Crystal record: Pt4Al3Sn5 (P-43m)

This crystal was derived from PtSn2 (Fm-3m) by replacing 37.5% of the Sn by Al in an ordered pattern.

Structure relaxed by r2SCAN in the program VASP. Relaxed separately: PBEsol (VASP).

Computing times, on virtual CPUs of a shared Intel Xeon server
Method | k-points | One run
r2SCAN (VASP) | 5×5×5 | 2.6 min on 1 CPU
PBEsol (VASP) | 5×5×5 | 84 s on 1 CPU
TPSS (VASP) | 5×5×5 | 3.5 min on 1 CPU
r2SCAN-L (VASP) | 5×5×5 | 3.2 min on 1 CPU
One run is the wall time to compute the 12-atom cell from scratch, at fixed geometry with those k-points, plus any analysis of its bands, orbitals and charges, which differs between methods.

r2SCAN: This metal's phonons change too much with the k-mesh or smearing to give. The thermal expansion is from quasi-harmonic theory to first order, for the perfect crystal. Against 74 measured crystals, r2SCAN's mean coefficient was typically 10% off, and one time in ten 30% or more. PBEsol's was no worse, at 9% and 21%. The phonons were computed in supercells, with k-meshes of their own and a smearing of 0.3 eV. The learned potential's expansion is only a rough guide: typically 10% off PBEsol's, and at times a third or more. A metal's electrons add a small part, which the learned potential leaves out. The heat capacity is that of harmonic phonons and any free electrons at the static lattice, with the work of expansion. Against 65 measured crystals, the heat capacity in r2SCAN or PBEsol was typically 1.5% off, and one time in ten 5% or more.

Property | Method and value
Formation energy (eV/atom) | r2SCAN gives −0.645, PBEsol gives −0.633
Volume per atom (Å³) | r2SCAN gives 20.34, PBEsol gives 20.17
Mean linear thermal expansion coefficient at 300 K (10⁻⁶/K) | r2SCAN gives 10.31, PBEsol gives 10.39
Heat capacity at constant pressure at 300 K (J/(K·mol of atoms)) | r2SCAN gives 24.4, PBEsol gives 24.4

It has no band gap in r2SCAN, and the states at the Fermi level are mainly Sn p, Pt d and Pt p. The machine-learned potential PET-OMAD-S disagrees on the mean linear thermal expansion coefficient at 300 K, giving 13.02 × 10⁻⁶/K.

At 0 K, r2SCAN finds no imaginary vibration at the zone centre.

The crystal is cubic (P-43m). Its primitive cell in POSCAR format:
Pt4Al3Sn5
1.0
0 -6.2496 0
-6.2496 0 0
0 0 -6.2496
Al Sn Pt
3 5 4
Direct
0.75 0.75 0.75
0.75 0.25 0.25
0.25 0.25 0.75
0.25 0.75 0.25
0.25 0.25 0.25
0.25 0.75 0.75
0.75 0.25 0.75
0.75 0.75 0.25
0.9928 0.0072 0.9928
0.9928 0.4928 0.5072
0.5072 0.0072 0.5072
0.5072 0.4928 0.9928